Relaxed structures: CuInS2

Superlattices of CuInS2 and CuInSe2 were built with (100) interfaces. Each has n planes of S and then n of Se, and n was varied. Each stands free: its atoms and lattice relaxed, so the two kinds of layer share one in-plane lattice. The two pure crystals are given unstrained, in the same structure.

CuInS2 (P-4m2), relaxed in PBEsol+D3(BJ) (VASP):
{"group": "P-4m2", "cell": {"a": 3.868, "c": 5.396}, "sites": [["Cu", "1a", 0, 0, 0], ["In", "1c", 0.5, 0.5, 0.5], ["S", "2g", 0, 0.5, 0.2175]]}

CuInS2 (P-4m2), relaxed in BEEF-vdW (VASP):
{"group": "P-4m2", "cell": {"a": 3.997, "c": 5.586}, "sites": [["Cu", "1a", 0, 0, 0], ["In", "1c", 0.5, 0.5, 0.5], ["S", "2g", 0, 0.5, 0.2239]]}

CuInS2 (P-4m2), relaxed in LDA (CP2K):
{"group": "P-4m2", "cell": {"a": 3.868, "c": 5.428}, "sites": [["Cu", "1a", 0, 0, 0], ["In", "1c", 0.5, 0.5, 0.5], ["S", "2g", 0, 0.5, 0.2168]]}

CuInSeS (Pmm2), 1 + 1 superlattice, relaxed in r2SCAN (our DFT code):
{"group": "Pmm2", "cell": {"a": 4.014, "b": 4.032, "c": 5.645}, "sites": [["Cu", "1a", 0, 0, 0.9785], ["In", "1d", 0.5, 0.5, 0.5144], ["S", "1b", 0, 0.5, 0.7821], ["Se", "1c", 0.5, 0, 0.225]]}

CuInSeS (Pmm2), 1 + 1 superlattice, relaxed in PBEsol (our DFT code):
{"group": "Pmm2", "cell": {"a": 3.991, "b": 3.999, "c": 5.603}, "sites": [["Cu", "1a", 0, 0, 0.9789], ["In", "1d", 0.5, 0.5, 0.5146], ["S", "1b", 0, 0.5, 0.786], ["Se", "1c", 0.5, 0, 0.2204]]}

CuInSeS (Pmm2), 1 + 1 superlattice, relaxed in PBEsol+D3(BJ) (VASP):
{"group": "Pmm2", "cell": {"a": 3.949, "b": 3.965, "c": 5.548}, "sites": [["Cu", "1a", 0, 0, 0.9788], ["In", "1d", 0.5, 0.5, 0.5147], ["S", "1b", 0, 0.5, 0.7864], ["Se", "1c", 0.5, 0, 0.2201]]}

CuInSeS (Pmm2), 1 + 1 superlattice, relaxed in BEEF-vdW (VASP):
{"group": "Pmm2", "cell": {"a": 4.084, "b": 4.109, "c": 5.756}, "sites": [["Cu", "1a", 0, 0, 0.9782], ["In", "1d", 0.5, 0.5, 0.5143], ["S", "1b", 0, 0.5, 0.7809], ["Se", "1c", 0.5, 0, 0.2266]]}

CuInSeS (Pmm2), 1 + 1 superlattice, relaxed in MS2 (GPAW):
{"group": "Pmm2", "cell": {"a": 4.005, "b": 4.031, "c": 5.632}, "sites": [["Cu", "1a", 0, 0, 0.9816], ["In", "1d", 0.5, 0.5, 0.5132], ["S", "1b", 0, 0.5, 0.7811], ["Se", "1c", 0.5, 0, 0.2242]]}

CuInSeS (Pmm2), 1 + 1 superlattice, relaxed in HSE06 (our DFT code):
{"group": "Pmm2", "cell": {"a": 4.018, "b": 4.054, "c": 5.684}, "sites": [["Cu", "1a", 0, 0, 0.9804], ["In", "1d", 0.5, 0.5, 0.5133], ["S", "1b", 0, 0.5, 0.7756], ["Se", "1c", 0.5, 0, 0.2308]]}

CuInSeS (Pmm2), 1 + 1 superlattice, relaxed in LDA (CP2K):
{"group": "Pmm2", "cell": {"a": 3.959, "b": 3.966, "c": 5.584}, "sites": [["Cu", "1a", 0, 0, 0.9794], ["In", "1d", 0.5, 0.5, 0.5144], ["S", "1b", 0, 0.5, 0.7862], ["Se", "1c", 0.5, 0, 0.2199]]}

CuInSeS (Pm), 2 + 2 superlattice, relaxed in PBEsol (our DFT code):
{"group": "Pm", "cell": {"a": 5.598, "b": 3.993, "c": 8.001, "beta": 90.12}, "sites": [["Cu", "1a", 0.0236, 0, 0.9863], ["Cu", "1a", 0.9775, 0, 0.5127], ["In", "1b", 0.4906, 0.5, 0.7451], ["In", "1b", 0.5095, 0.5, 0.2561], ["S", "1a", 0.2202, 0, 0.7423], ["S", "1b", 0.7788, 0.5, 0.5059], ["Se", "1a", 0.213, 0, 0.2558], ["Se", "1b", 0.7867, 0.5, 0.9958]]}

CuInSeS (Pm), 2 + 2 superlattice, relaxed in BEEF-vdW (VASP):
{"group": "Pm", "cell": {"a": 5.747, "b": 4.095, "c": 8.207, "beta": 90.17}, "sites": [["Cu", "1a", 0.0254, 0, 0.9856], ["Cu", "1a", 0.9755, 0, 0.5139], ["In", "1b", 0.4913, 0.5, 0.7451], ["In", "1b", 0.509, 0.5, 0.2556], ["S", "1a", 0.2264, 0, 0.7422], ["S", "1b", 0.772, 0.5, 0.5057], ["Se", "1a", 0.2181, 0, 0.256], ["Se", "1b", 0.7822, 0.5, 0.9958]]}

CuInSeS (Pm), 2 + 2 superlattice, relaxed in HSE06 (our DFT code):
{"group": "Pm", "cell": {"a": 5.673, "b": 4.036, "c": 8.083, "beta": 90.12}, "sites": [["Cu", "1a", 0.0218, 0, 0.9867], ["Cu", "1a", 0.9791, 0, 0.5128], ["In", "1b", 0.4916, 0.5, 0.7451], ["In", "1b", 0.5086, 0.5, 0.2556], ["S", "1a", 0.2315, 0, 0.7431], ["S", "1b", 0.7678, 0.5, 0.5053], ["Se", "1a", 0.2226, 0, 0.2555], ["Se", "1b", 0.7771, 0.5, 0.996]]}

CuInSeS (Pmm2), 3 + 3 superlattice, relaxed in r2SCAN (our DFT code):
{"group": "Pmm2", "cell": {"a": 4.02, "b": 12.102, "c": 5.632}, "sites": [["Cu", "1b", 0, 0.5, 0.0184], ["Cu", "2g", 0, 0.1801, 0.9793], ["In", "1c", 0.5, 0, 0.4925], ["In", "2h", 0.5, 0.3396, 0.5108], ["S", "1d", 0.5, 0.5, 0.2294], ["S", "2g", 0, 0.3425, 0.7781], ["Se", "1a", 0, 0, 0.7843], ["Se", "2h", 0.5, 0.1734, 0.2194]]}

CuInSeS (Pmm2), 3 + 3 superlattice, relaxed in PBEsol (our DFT code):
{"group": "Pmm2", "cell": {"a": 3.992, "b": 12.021, "c": 5.592}, "sites": [["Cu", "1b", 0, 0.5, 0.0183], ["Cu", "2g", 0, 0.1799, 0.9795], ["In", "1c", 0.5, 0, 0.4923], ["In", "2h", 0.5, 0.34, 0.5109], ["S", "1d", 0.5, 0.5, 0.2244], ["S", "2g", 0, 0.3427, 0.7825], ["Se", "1a", 0, 0, 0.7887], ["Se", "2h", 0.5, 0.1735, 0.2154]]}

CuInSeS (Pmm2), 3 + 3 superlattice, relaxed in BEEF-vdW (VASP):
{"group": "Pmm2", "cell": {"a": 4.091, "b": 12.337, "c": 5.742}, "sites": [["Cu", "1b", 0, 0.5, 0.0196], ["Cu", "2g", 0, 0.181, 0.9787], ["In", "1c", 0.5, 0, 0.493], ["In", "2h", 0.5, 0.3398, 0.5104], ["S", "1d", 0.5, 0.5, 0.2316], ["S", "2g", 0, 0.3429, 0.7763], ["Se", "1a", 0, 0, 0.7843], ["Se", "2h", 0.5, 0.1734, 0.2204]]}

CuInSeS (Pmm2), 3 + 3 superlattice, relaxed in HSE06 (our DFT code):
{"group": "Pmm2", "cell": {"a": 4.03, "b": 12.148, "c": 5.672}, "sites": [["Cu", "1b", 0, 0.5, 0.0173], ["Cu", "2g", 0, 0.1796, 0.981], ["In", "1c", 0.5, 0, 0.4932], ["In", "2h", 0.5, 0.3394, 0.5099], ["S", "1d", 0.5, 0.5, 0.2363], ["S", "2g", 0, 0.342, 0.7711], ["Se", "1a", 0, 0, 0.7793], ["Se", "2h", 0.5, 0.173, 0.225]]}

CuInSe2 (P-4m2), relaxed in r2SCAN (our DFT code):
{"group": "P-4m2", "cell": {"a": 4.124, "c": 5.781}, "sites": [["Cu", "1a", 0, 0, 0], ["In", "1c", 0.5, 0.5, 0.5], ["Se", "2g", 0, 0.5, 0.2205]]}

CuInSe2 (P-4m2), relaxed in PBEsol+D3(BJ) (VASP):
{"group": "P-4m2", "cell": {"a": 4.058, "c": 5.676}, "sites": [["Cu", "1a", 0, 0, 0], ["In", "1c", 0.5, 0.5, 0.5], ["Se", "2g", 0, 0.5, 0.216]]}

CuInSe2 (P-4m2), relaxed in BEEF-vdW (VASP):
{"group": "P-4m2", "cell": {"a": 4.209, "c": 5.895}, "sites": [["Cu", "1a", 0, 0, 0], ["In", "1c", 0.5, 0.5, 0.5], ["Se", "2g", 0, 0.5, 0.2213]]}

CuInSe2 (P-4m2), relaxed in MS2 (GPAW):
{"group": "P-4m2", "cell": {"a": 4.108, "c": 5.76}, "sites": [["Cu", "1a", 0, 0, 0], ["In", "1c", 0.5, 0.5, 0.5], ["Se", "2g", 0, 0.5, 0.2198]]}

CuInSe2 (P-4m2), relaxed in HSE06 (our DFT code):
{"group": "P-4m2", "cell": {"a": 4.133, "c": 5.814}, "sites": [["Cu", "1a", 0, 0, 0], ["In", "1c", 0.5, 0.5, 0.5], ["Se", "2g", 0, 0.5, 0.2264]]}
